ScAlGa (I4/mmm)

ScAlGa was built from ScAlGe (I4/mmm) by replacing Ge by Ga.

Method
r2SCAN: meta-GGA DFT (our DFT code), gave the structure
PBEsol: plane-wave DFT (our DFT code), relaxed for itself

Computing times, on virtual CPUs of a shared Intel Xeon server
Method | k-points | One run
r2SCAN (our DFT code) | 10×10×10 | 1.7 min on 1 CPU
PBEsol (our DFT code) | 10×10×10 | 56 s on 1 CPU
r2SCAN+rVV10 (VASP) | 10×10×10 | not given
HSE06 (our DFT code) | 8×8×8 | 1.8 min on 6 CPUs
One run is the wall time to compute the 6-atom cell from scratch, at fixed geometry with those k-points, plus any analysis of its bands, orbitals and charges, which differs between methods.

The plasma energy is the unscreened one, from the bands' slopes on the Fermi surface, which was sampled on a fine grid of its own, and not on the k-mesh. It is not the plasmon's energy, which is shifted by transitions between bands. Among metals that have been measured, Drude fits to optical data mostly come within 10% of such values for simple and noble metals. They are up to about 40% lower for transition metals and their compounds, and lower still for strongly correlated ones. The mean over directions is a root mean square. The resistivity is only the part that phonons cause in a perfect, ordered crystal, by the Boltzmann equation with harmonic phonons and no thermal expansion. In tests, half of 74 compounds measured 1.1 to 2 times r2SCAN's value, or 1.2 to 2.1 times PBEsol's, in part from their defects. A quarter measured more, carbides often several times as much, and a few about a third less than was computed. The mean over directions is the inverse of the mean conductivity, and is near a polycrystal's value.

Structure
The crystal is tetragonal (I4/mmm). Its primitive cell in extended XYZ format, in Å:
6
Lattice="-3.9563 0 0 0 3.9563 0 1.9781 -1.9781 -6.9788" pbc="T T T"
Al 0 1.978 0
Al -1.978 0 0
Sc -1.978 1.978 -4.706
Sc 0 0 -2.272
Ga -1.978 1.978 -1.9
Ga 0 0 -5.079

Properties
Formation energy (eV/atom): r2SCAN gives −0.588, PBEsol gives −0.557
Volume per atom (Å³): r2SCAN gives 18.21, PBEsol gives 17.90
Resistivity from phonons at 300 K (mean over directions), in μΩ cm: r2SCAN gives 18.5, PBEsol gives 17.8
Drude plasma energy (mean over directions), in eV: r2SCAN gives 4.37, PBEsol gives 4.28

It has no band gap in r2SCAN, and the states at the Fermi level are mainly Sc d and Ga p. It has none in HSE06 either.

Stability
At 0 K, r2SCAN finds no imaginary vibration in a supercell of 384 atoms.